Relaxed structures: Yb5Si3

Films of Yb5Si3 with (10-11) faces were cut to different thicknesses. Each has the bulk's composition, and bare surfaces. The in-plane lattice was held at the bulk's, and all atoms relaxed.

Yb5Si3 (P63/mcm), relaxed in PBEsol:
{"group": "P6_3/mcm", "cell": {"a": 8.414, "c": 6.266}, "sites": [["Si", "6g", 0, 0.3843, 0.75], ["Yb", "4d", "1/3", "2/3", 0], ["Yb", "6g", 0, 0.2678, 0.25]]}

The (10-11) surface of Yb5Si3 (P63/mcm), 4.8 Å film, relaxed in r2SCAN:
16
Lattice="10.6601 0.0229 0 -3.4134 7.7952 0 0 0 17.5802" pbc="T T F"
Yb 5.577 6.137 6.58
Yb 2.132 5.47 7.143
Yb 7.364 3.151 7.519
Si 7.176 0.247 7.661
Yb -1.631 6.302 7.901
Si -0.237 3.748 7.982
Si 4.534 4.015 8.304
Yb 9.842 0.818 8.822
Yb 4.621 0.87 8.759
Si 6.516 5.468 9.276
Si 0.627 5.712 9.598
Yb 2.021 3.158 9.679
Si 7.287 1.441 9.919
Yb 3.686 6.333 10.061
Yb -1.742 3.99 10.437
Yb 5.473 3.347 11

The (10-11) surface of Yb5Si3 (P63/mcm), 4.8 Å film, relaxed in PBEsol:
16
Lattice="10.4912 0.0006 0 -3.3754 7.7085 0 0 0 17.5802" pbc="T T F"
Yb 5.5 6.042 6.588
Yb 2.091 5.407 7.153
Yb 7.255 3.097 7.511
Si 7.072 0.208 7.68
Yb -1.61 6.224 7.896
Si -0.249 3.687 7.978
Si 4.453 3.961 8.315
Yb 4.526 0.858 8.734
Yb 9.705 0.78 8.847
Si 6.402 5.386 9.265
Si 0.613 5.659 9.602
Yb 1.974 3.122 9.684
Si 7.158 1.43 9.9
Yb 3.6 6.249 10.069
Yb 8.765 3.94 10.427
Yb 5.356 3.305 10.992

The (10-11) surface of Yb5Si3 (P63/mcm), 7.1 Å film, relaxed in r2SCAN (doubtful: the cell's symmetry or starting geometry may have kept it from a lower structure):
24
Lattice="10.6601 0.0229 0 -3.4134 7.7952 0 0 0 19.9555" pbc="T T F"
Yb 5.547 5.911 6.742
Si 6.945 0.019 7.049
Yb 1.99 5.176 7.069
Yb 7.216 2.918 7.722
Si -0.42 3.543 7.686
Yb -1.344 6.249 7.772
Si 4.297 3.733 8.231
Yb 4.807 0.911 8.759
Yb 9.718 0.971 8.96
Si 6.938 5.985 9.337
Yb 3.783 6.394 9.6
Yb 1.93 3.356 9.978
Si 0.719 6.122 9.978
Yb -1.559 4.055 10.355
Si 7.261 1.481 10.618
Yb 5.647 3.833 10.995
Yb -1.638 7.379 11.197
Si 0.048 1.872 11.725
Yb 5.914 6.992 12.233
Yb 2.024 7.724 12.184
Si 3.386 5.21 12.27
Yb 0.552 4.547 12.886
Si 8.227 5.225 12.906
Yb 8.259 2.453 13.214

The (10-11) surface of Yb5Si3 (P63/mcm), 7.1 Å film, relaxed in PBEsol (doubtful: the cell's symmetry or starting geometry may have kept it from a lower structure):
24
Lattice="10.4912 0.0006 0 -3.3754 7.7085 0 0 0 19.9555" pbc="T T F"
Yb 5.531 5.86 6.736
Si 6.944 0.087 7.122
Yb 2.012 5.174 7.098
Yb 7.136 2.936 7.789
Si -0.316 3.599 7.825
Yb -1.332 6.271 7.805
Si 4.293 3.713 8.251
Yb 4.737 0.883 8.795
Yb 9.615 0.923 8.924
Si 6.802 5.842 9.372
Yb 3.752 6.303 9.572
Yb 1.937 3.21 9.978
Si 0.751 5.919 9.978
Yb -1.568 3.974 10.383
Si 7.194 1.42 10.584
Yb 5.526 3.725 11.031
Yb -1.628 7.283 11.16
Si -0.031 1.82 11.704
Si 3.179 5.129 12.13
Yb 5.728 6.912 12.166
Yb 1.905 7.688 12.151
Si 7.951 5.122 12.833
Yb 0.443 4.487 12.858
Yb 8.043 2.367 13.22

The (10-11) surface of Yb5Si3 (P63/mcm), 9.5 Å film, relaxed in r2SCAN:
32
Lattice="10.6601 0.0229 0 -3.4134 7.7952 0 0 0 22.3309" pbc="T T F"
Yb 5.409 6.012 6.925
Yb 1.942 5.299 7.084
Si 7.065 0.303 7.698
Yb 7.135 3.209 7.791
Yb -1.61 6.447 7.756
Si -0.417 3.845 7.936
Si 4.186 3.729 8.177
Yb 9.79 0.969 8.694
Yb 4.555 0.888 8.954
Si 6.859 5.895 9.428
Si 0.488 5.676 9.6
Yb 1.815 2.992 9.731
Yb 3.508 6.111 9.826
Si 7.254 1.309 10.141
Yb 8.948 3.817 10.548
Yb 5.585 3.728 11.008
Yb -1.392 7.398 11.323
Yb 5.905 7.332 11.782
Si 0.353 2.022 12.189
Yb 0.685 5.015 12.504
Yb 5.792 0.338 12.6
Si 3.705 5.45 12.731
Si 7.995 5.254 12.903
Yb 3.052 2.443 13.377
Yb 8.477 2.385 13.637
Si 0.008 7.397 14.154
Si 4.61 7.281 14.395
Yb 0.472 0.121 14.54
Si 0.542 3.028 14.633
Yb 5.803 4.679 14.575
Yb 2.251 5.827 15.247
Yb -1.216 5.114 15.406

The (10-11) surface of Yb5Si3 (P63/mcm), 9.5 Å film, relaxed in PBEsol:
32
Lattice="10.4912 0.0006 0 -3.3754 7.7085 0 0 0 22.3309" pbc="T T F"
Yb 5.367 5.963 6.961
Yb 1.935 5.294 7.128
Si 6.975 0.29 7.76
Yb 7.062 3.17 7.825
Yb -1.578 6.402 7.762
Si -0.39 3.815 7.977
Si 4.163 3.711 8.231
Yb 9.692 0.951 8.767
Yb 4.476 0.869 8.992
Si 6.75 5.78 9.468
Si 0.477 5.629 9.623
Yb 1.815 2.988 9.791
Yb 3.448 6.029 9.859
Si 7.154 1.286 10.163
Yb 8.809 3.743 10.56
Yb 5.493 3.655 11.027
Yb -1.389 7.328 11.304
Yb 5.786 7.241 11.771
Si 0.325 1.989 12.168
Yb 5.664 0.287 12.54
Yb 0.656 4.954 12.472
Si 3.627 5.355 12.708
Si 7.845 5.205 12.863
Yb 3.003 2.406 13.339
Yb 8.279 2.325 13.564
Si -0.059 7.273 14.1
Si 4.494 7.168 14.354
Yb 0.417 0.104 14.506
Si 0.504 2.985 14.571
Yb 5.682 4.581 14.569
Yb 2.169 5.689 15.203
Yb -1.264 5.02 15.37

The (10-11) surface of Yb5Si3 (P63/mcm), 11.9 Å film, relaxed in r2SCAN:
40
Lattice="10.6601 0.0229 0 -3.4134 7.7952 0 0 0 24.7062" pbc="T T F"
Yb 5.444 6.021 6.853
Yb 1.938 5.195 7.014
Si 7.157 0.343 7.642
Yb -1.598 6.337 7.619
Yb 7.159 3.207 7.735
Si -0.353 3.796 7.965
Si 4.202 3.699 8.065
Yb 4.555 0.863 8.746
Yb 9.889 0.963 8.893
Si 6.877 5.86 9.379
Si 0.503 5.724 9.571
Yb 3.576 6.104 9.661
Yb 1.97 3.178 9.957
Si 7.195 1.264 10.073
Yb 8.932 3.806 10.488
Yb 5.611 3.659 10.989
Yb -1.556 7.276 11.05
Si 0.218 1.802 11.791
Yb 5.702 7.095 11.973
Yb 5.622 0.099 12.353
Si 3.449 5.062 12.353
Yb 0.427 4.785 12.733
Si 8.036 5.226 12.915
Yb 8.63 2.446 13.656
Yb 3.014 2.522 13.717
Yb 0.653 0.18 14.218
Si 0.286 7.528 14.634
Yb 5.837 4.871 14.75
Yb 2.597 5.676 15.045
Si 4.961 7.675 15.135
Si 0.538 3.084 15.328
Yb -1.32 5.345 15.813
Yb 5.784 1.401 15.961
Si 3.94 3.584 16.641
Si 6.958 6.998 16.741
Yb 2.296 1.077 16.971
Yb 9.349 1.84 17.088
Si 0.988 6.932 17.065
Yb 4.377 6.263 17.692
Yb 1.391 4.246 17.854

The (10-11) surface of Yb5Si3 (P63/mcm), 11.9 Å film, relaxed in PBEsol:
40
Lattice="10.4912 0.0006 0 -3.3754 7.7085 0 0 0 24.7062" pbc="T T F"
Yb 5.433 5.984 6.904
Yb 1.966 5.234 7.095
Si 7.08 0.337 7.713
Yb -1.526 6.318 7.701
Yb 7.119 3.178 7.788
Si -0.284 3.783 8.039
Si 4.214 3.698 8.15
Yb 4.508 0.862 8.833
Yb 9.805 0.944 8.95
Si 6.777 5.756 9.441
Si 0.541 5.668 9.66
Yb 3.545 6.039 9.717
Yb 1.985 3.146 10.014
Si 7.145 1.253 10.128
Yb 8.813 3.745 10.516
Yb 5.542 3.591 11.03
Yb -1.484 7.224 11.116
Si 0.222 1.796 11.819
Yb 5.606 7.001 11.975
Yb 5.541 0.069 12.353
Si 3.39 4.98 12.353
Yb 0.402 4.722 12.731
Si 7.878 5.149 12.887
Yb 8.423 2.375 13.59
Yb 2.952 2.456 13.676
Yb 0.62 0.157 14.19
Si 0.207 7.402 14.578
Yb 5.69 4.769 14.692
Yb 2.507 5.585 14.989
Si 4.816 7.54 15.046
Si 0.522 3.017 15.265
Yb -1.37 5.237 15.756
Yb 5.658 1.366 15.873
Si 3.773 3.505 16.556
Si 6.761 6.868 16.667
Yb 2.186 1.018 16.918
Yb 9.117 1.792 17.005
Si 0.924 6.828 16.993
Yb 4.17 6.199 17.612
Yb 1.267 4.16 17.803
